Relaxed structures: CaMg14Hf

In CaMg14Hf, one Mg atom in 28 (next to 2 Ca and 10 Mg) was replaced by Li or Sn. All runs used one cell of 32 atoms, in which the atoms and the lattice relaxed.

CaMg14Hf (P-6m2), relaxed in r2SCAN:
{"group": "P-6m2", "cell": {"a": 6.499, "c": 10.262}, "sites": [["Ca", "1a", 0, 0, 0], ["Hf", "1b", 0, 0, 0.5], ["Mg", "2i", "2/3", "1/3", 0.2469], ["Mg", "3j", 0.0084, 0.5042, 0], ["Mg", "3k", 0.0017, 0.5009, 0.5], ["Mg", "6n", 0.1664, 0.3329, 0.2591]]}

CaMg14Hf (P-6m2), relaxed in PBEsol:
{"group": "P-6m2", "cell": {"a": 6.478, "c": 10.218}, "sites": [["Ca", "1a", 0, 0, 0], ["Hf", "1b", 0, 0, 0.5], ["Mg", "2h", "1/3", "2/3", 0.2461], ["Mg", "3j", 0.5044, 0.0088, 0], ["Mg", "3k", 0.5004, 0.0008, 0.5], ["Mg", "6n", 0.3315, 0.1657, 0.2594]]}

Li substituting for Mg (next to 2 Ca and 10 Mg) in CaMg14Hf (P-6m2), 1 in 28, relaxed in r2SCAN:
{"group": "Amm2", "cell": {"a": 20.576, "b": 6.437, "c": 11.306}, "sites": [["Ca", "2a", 0, 0, 0.0048], ["Ca", "2b", 0.5, 0, 0.0029], ["Hf", "4c", 0.2502, 0, 0.0015], ["Li", "2a", 0, 0, 0.4976], ["Mg", "2b", 0.5, 0, 0.4956], ["Mg", "4c", 0.1226, 0, 0.6625], ["Mg", "4c", 0.1299, 0, 0.1665], ["Mg", "4c", 0.2501, 0, 0.499], ["Mg", "4c", 0.3704, 0, 0.1662], ["Mg", "4c", 0.3766, 0, 0.6638], ["Mg", "4d", 0, 0.2438, 0.2566], ["Mg", "4e", 0.5, 0.2455, 0.2536], ["Mg", "8f", 0.1298, 0.249, 0.9153], ["Mg", "8f", 0.2501, 0.2498, 0.2511], ["Mg", "8f", 0.3706, 0.2486, 0.9152]]}

Li substituting for Mg (next to 2 Ca and 10 Mg) in CaMg14Hf (P-6m2), 1 in 28, relaxed in PBEsol:
{"group": "Amm2", "cell": {"a": 20.478, "b": 6.427, "c": 11.252}, "sites": [["Ca", "2a", 0, 0, 0.0046], ["Ca", "2b", 0.5, 0, 0.0021], ["Hf", "4c", 0.2502, 0, 0.0008], ["Li", "2a", 0, 0, 0.4973], ["Mg", "2b", 0.5, 0, 0.4955], ["Mg", "4c", 0.1217, 0, 0.6627], ["Mg", "4c", 0.13, 0, 0.1657], ["Mg", "4c", 0.25, 0, 0.4994], ["Mg", "4c", 0.3702, 0, 0.1655], ["Mg", "4c", 0.3769, 0, 0.6644], ["Mg", "4d", 0, 0.2426, 0.257], ["Mg", "4e", 0.5, 0.2449, 0.2532], ["Mg", "8f", 0.1297, 0.2485, 0.9161], ["Mg", "8f", 0.2499, 0.2496, 0.7505], ["Mg", "8f", 0.3704, 0.2479, 0.9159]]}

Sn substituting for Mg (next to 2 Ca and 10 Mg) in CaMg14Hf (P-6m2), 1 in 28, relaxed in r2SCAN:
{"group": "Amm2", "cell": {"a": 20.455, "b": 6.387, "c": 11.422}, "sites": [["Ca", "2a", 0, 0, 0.005], ["Ca", "2b", 0.5, 0, 0.0063], ["Hf", "4c", 0.2497, 0, 0.0038], ["Mg", "2b", 0.5, 0, 0.4956], ["Mg", "4c", 0.1217, 0, 0.6638], ["Mg", "4c", 0.1299, 0, 0.1669], ["Mg", "4c", 0.2489, 0, 0.5], ["Mg", "4c", 0.3698, 0, 0.1666], ["Mg", "4c", 0.3758, 0, 0.6611], ["Mg", "4d", 0, 0.2451, 0.2543], ["Mg", "4e", 0.5, 0.247, 0.2555], ["Mg", "8f", 0.1289, 0.2459, 0.9125], ["Mg", "8f", 0.2493, 0.2485, 0.753], ["Mg", "8f", 0.3701, 0.2477, 0.914], ["Sn", "2a", 0, 0, 0.4979]]}

Sn substituting for Mg (next to 2 Ca and 10 Mg) in CaMg14Hf (P-6m2), 1 in 28, relaxed in PBEsol:
{"group": "Amm2", "cell": {"a": 20.379, "b": 6.369, "c": 11.374}, "sites": [["Ca", "2a", 0, 0, 0.0039], ["Ca", "2b", 0.5, 0, 0.0057], ["Hf", "4c", 0.2497, 0, 0.0035], ["Mg", "2b", 0.5, 0, 0.4956], ["Mg", "4c", 0.1214, 0, 0.6643], ["Mg", "4c", 0.1298, 0, 0.1659], ["Mg", "4c", 0.2488, 0, 0.5007], ["Mg", "4c", 0.3697, 0, 0.1659], ["Mg", "4c", 0.3761, 0, 0.6616], ["Mg", "4d", 0, 0.2444, 0.2537], ["Mg", "4e", 0.5, 0.2465, 0.2553], ["Mg", "8f", 0.129, 0.2455, 0.9133], ["Mg", "8f", 0.2493, 0.2482, 0.7525], ["Mg", "8f", 0.3699, 0.247, 0.9147], ["Sn", "2a", 0, 0, 0.4976]]}
